Relaxed structures: BiFeO3

In BiFeO3, one Bi atom in 8 was replaced by Sr, Y or Lu. All runs used one cell of 40 atoms, in which the atoms and the lattice relaxed.

BiFeO3 (R3c), spin-polarized, relaxed in B3LYP:
{"group": "R3c", "cell": {"a": 5.64, "c": 14.281}, "sites": [["Bi", "6a", 0, 0, 0.4947], ["Fe", "6a", 0, 0, 0.2776], ["O", "18b", 0.0166, 0.4452, 0.0507]]}

Sr substituting for Bi in BiFeO3 (R3c), 1 in 8, spin-polarized, relaxed in r2SCAN:
{"group": "R3", "cell": {"a": 11.114, "c": 13.803}, "sites": [["Bi", "3a", 0, 0, 0.4974], ["Bi", "9b", 0.0044, 0.5041, 0.9993], ["Bi", "9b", 0.1674, 0.3364, 0.8322], ["Fe", "3a", 0, 0, 0.211], ["Fe", "3a", 0, 0, 0.7197], ["Fe", "9b", 0.0006, 0.5011, 0.2221], ["Fe", "9b", 0.0076, 0.5023, 0.7233], ["O", "9b", 0.0084, 0.7222, 0.4505], ["O", "9b", 0.0085, 0.2219, 0.4521], ["O", "9b", 0.0094, 0.2833, 0.9538], ["O", "9b", 0.0118, 0.7815, 0.9511], ["O", "9b", 0.0447, 0.8874, 0.6183], ["O", "9b", 0.0468, 0.1592, 0.1271], ["O", "9b", 0.1665, 0.115, 0.2834], ["O", "9b", 0.1734, 0.0539, 0.7882], ["Sr", "3a", 0, 0, 0.9738]]}

Y substituting for Bi in BiFeO3 (R3c), 1 in 8, spin-polarized, relaxed in r2SCAN:
{"group": "R3", "cell": {"a": 11.108, "c": 13.823}, "sites": [["Bi", "3a", 0, 0, 0.498], ["Bi", "9b", 0.0013, 0.4994, 0.9984], ["Bi", "9b", 0.1656, 0.335, 0.8315], ["Fe", "3a", 0, 0, 0.2193], ["Fe", "3a", 0, 0, 0.72], ["Fe", "9b", 0.0037, 0.5015, 0.7223], ["Fe", "9b", 0.1666, 0.8313, 0.5547], ["O", "9b", 0.0076, 0.2882, 0.9527], ["O", "9b", 0.0082, 0.7175, 0.452], ["O", "9b", 0.0088, 0.8032, 0.9515], ["O", "9b", 0.009, 0.2211, 0.452], ["O", "9b", 0.0426, 0.1579, 0.1207], ["O", "9b", 0.0445, 0.8857, 0.6176], ["O", "9b", 0.1743, 0.0525, 0.7852], ["O", "9b", 0.1776, 0.1244, 0.2858], ["Y", "3a", 0, 0, 0.9959]]}

Y substituting for Bi in BiFeO3 (R3c), 1 in 8, spin-polarized, relaxed in PBEsol:
{"group": "R3", "cell": {"a": 11.048, "c": 13.625}, "sites": [["Bi", "3a", 0, 0, 0.4944], ["Bi", "9b", 0.0013, 0.4994, 0.9951], ["Bi", "9b", 0.1655, 0.3339, 0.8286], ["Fe", "3a", 0, 0, 0.2209], ["Fe", "3a", 0, 0, 0.7205], ["Fe", "9b", 0.0037, 0.5013, 0.7232], ["Fe", "9b", 0.1664, 0.8311, 0.5558], ["O", "9b", 0.0068, 0.2893, 0.9538], ["O", "9b", 0.0081, 0.7153, 0.4525], ["O", "9b", 0.0084, 0.2189, 0.4532], ["O", "9b", 0.0091, 0.804, 0.9517], ["O", "9b", 0.0416, 0.1575, 0.1209], ["O", "9b", 0.0417, 0.8828, 0.6182], ["O", "9b", 0.1739, 0.0503, 0.7856], ["O", "9b", 0.1773, 0.1253, 0.2867], ["Y", "3a", 0, 0, 0.9951]]}

Y substituting for Bi in BiFeO3 (R3c), 1 in 8, spin-polarized, relaxed in B3LYP:
{"group": "R3", "cell": {"a": 11.211, "c": 14.199}, "sites": [["Bi", "3a", 0, 0, 0.5032], ["Bi", "9b", 0.0015, 0.5, 0.0033], ["Bi", "9b", 0.1656, 0.3351, 0.8363], ["Fe", "3a", 0, 0, 0.2191], ["Fe", "3a", 0, 0, 0.7212], ["Fe", "9b", 0.004, 0.5011, 0.7235], ["Fe", "9b", 0.1674, 0.8317, 0.5555], ["O", "9b", 0.0072, 0.7174, 0.4502], ["O", "9b", 0.0075, 0.2884, 0.9508], ["O", "9b", 0.0077, 0.8044, 0.9499], ["O", "9b", 0.0086, 0.2211, 0.4502], ["O", "9b", 0.042, 0.1582, 0.1188], ["O", "9b", 0.0454, 0.8856, 0.6158], ["O", "9b", 0.1742, 0.053, 0.7831], ["O", "9b", 0.1772, 0.1241, 0.2836], ["Y", "3a", 0, 0, 0.9999]]}

Y substituting for Bi in BiFeO3 (R3c), 1 in 8, spin-polarized, relaxed in HSE06:
{"group": "R3", "cell": {"a": 11.099, "c": 13.914}, "sites": [["Bi", "3a", 0, 0, 0.5008], ["Bi", "9b", 0.0012, 0.4991, 0.0011], ["Bi", "9b", 0.1651, 0.3356, 0.8341], ["Fe", "3a", 0, 0, 0.2186], ["Fe", "3a", 0, 0, 0.7195], ["Fe", "9b", 0.0038, 0.5017, 0.7219], ["Fe", "9b", 0.1665, 0.8311, 0.554], ["O", "9b", 0.0079, 0.2875, 0.9518], ["O", "9b", 0.0085, 0.7189, 0.4514], ["O", "9b", 0.0089, 0.8034, 0.9511], ["O", "9b", 0.0093, 0.2226, 0.4512], ["O", "9b", 0.0431, 0.1579, 0.1205], ["O", "9b", 0.0459, 0.8873, 0.6167], ["O", "9b", 0.1748, 0.054, 0.7842], ["O", "9b", 0.1781, 0.1236, 0.2851], ["Y", "3a", 0, 0, 0.998]]}

Lu substituting for Bi in BiFeO3 (R3c), 1 in 8, spin-polarized, relaxed in r2SCAN:
{"group": "R3", "cell": {"a": 11.091, "c": 13.829}, "sites": [["Bi", "3a", 0, 0, 0.4979], ["Bi", "9b", 0.001, 0.4986, 0.9979], ["Bi", "9b", 0.1647, 0.3337, 0.8314], ["Fe", "3a", 0, 0, 0.2203], ["Fe", "3a", 0, 0, 0.7199], ["Fe", "9b", 0.0043, 0.5016, 0.7222], ["Fe", "9b", 0.1669, 0.8305, 0.5546], ["Lu", "3a", 0, 0, 0.0009], ["O", "9b", 0.0072, 0.2897, 0.9527], ["O", "9b", 0.0073, 0.7163, 0.4524], ["O", "9b", 0.0087, 0.8084, 0.9516], ["O", "9b", 0.0089, 0.2212, 0.4519], ["O", "9b", 0.0409, 0.1568, 0.1205], ["O", "9b", 0.0448, 0.8854, 0.6173], ["O", "9b", 0.175, 0.0529, 0.7841], ["O", "9b", 0.1784, 0.1248, 0.2858]]}

Lu substituting for Bi in BiFeO3 (R3c), 1 in 8, spin-polarized, relaxed in PBEsol:
{"group": "R3", "cell": {"a": 11.034, "c": 13.637}, "sites": [["Bi", "3a", 0, 0, 0.4944], ["Bi", "9b", 0.0007, 0.4987, 0.4953], ["Bi", "9b", 0.0011, 0.4992, 0.9947], ["Fe", "3a", 0, 0, 0.222], ["Fe", "3a", 0, 0, 0.7204], ["Fe", "9b", 0.0042, 0.5011, 0.723], ["Fe", "9b", 0.1668, 0.8304, 0.5556], ["Lu", "3a", 0, 0, 0.0002], ["O", "9b", 0.0064, 0.2903, 0.9538], ["O", "9b", 0.0073, 0.7143, 0.4526], ["O", "9b", 0.0085, 0.2191, 0.4531], ["O", "9b", 0.009, 0.8089, 0.9517], ["O", "9b", 0.0403, 0.1567, 0.1209], ["O", "9b", 0.042, 0.8826, 0.6179], ["O", "9b", 0.1747, 0.0511, 0.7844], ["O", "9b", 0.1782, 0.1256, 0.2867]]}

Lu substituting for Bi in BiFeO3 (R3c), 1 in 8, spin-polarized, relaxed in B3LYP:
{"group": "R3", "cell": {"a": 11.197, "c": 14.199}, "sites": [["Bi", "3a", 0, 0, 0.5032], ["Bi", "9b", 0.0014, 0.4996, 0.0029], ["Bi", "9b", 0.1651, 0.3342, 0.8361], ["Fe", "3a", 0, 0, 0.2196], ["Fe", "3a", 0, 0, 0.7213], ["Fe", "9b", 0.0044, 0.5012, 0.7234], ["Fe", "9b", 0.1679, 0.8312, 0.5556], ["Lu", "3a", 0, 0, 0.0031], ["O", "9b", 0.0066, 0.7164, 0.4505], ["O", "9b", 0.0074, 0.29, 0.9508], ["O", "9b", 0.0074, 0.8082, 0.9502], ["O", "9b", 0.0085, 0.221, 0.4501], ["O", "9b", 0.0402, 0.1572, 0.1184], ["O", "9b", 0.0457, 0.8854, 0.6157], ["O", "9b", 0.1746, 0.0531, 0.7827], ["O", "9b", 0.1776, 0.1247, 0.2835]]}

Lu substituting for Bi in BiFeO3 (R3c), 1 in 8, spin-polarized, relaxed in HSE06:
{"group": "R3", "cell": {"a": 11.086, "c": 13.915}, "sites": [["Bi", "3a", 0, 0, 0.5007], ["Bi", "9b", 0.001, 0.4984, 0.0007], ["Bi", "9b", 0.1645, 0.3347, 0.8339], ["Fe", "3a", 0, 0, 0.2193], ["Fe", "3a", 0, 0, 0.7195], ["Fe", "9b", 0.0042, 0.5019, 0.7218], ["Fe", "9b", 0.1669, 0.8306, 0.554], ["Lu", "3a", 0, 0, 0.0016], ["O", "9b", 0.0077, 0.2889, 0.9518], ["O", "9b", 0.0079, 0.7179, 0.4517], ["O", "9b", 0.0087, 0.8072, 0.9513], ["O", "9b", 0.0092, 0.2226, 0.4511], ["O", "9b", 0.0417, 0.1571, 0.1202], ["O", "9b", 0.0462, 0.8872, 0.6166], ["O", "9b", 0.1753, 0.0541, 0.7836], ["O", "9b", 0.1787, 0.1241, 0.2851]]}
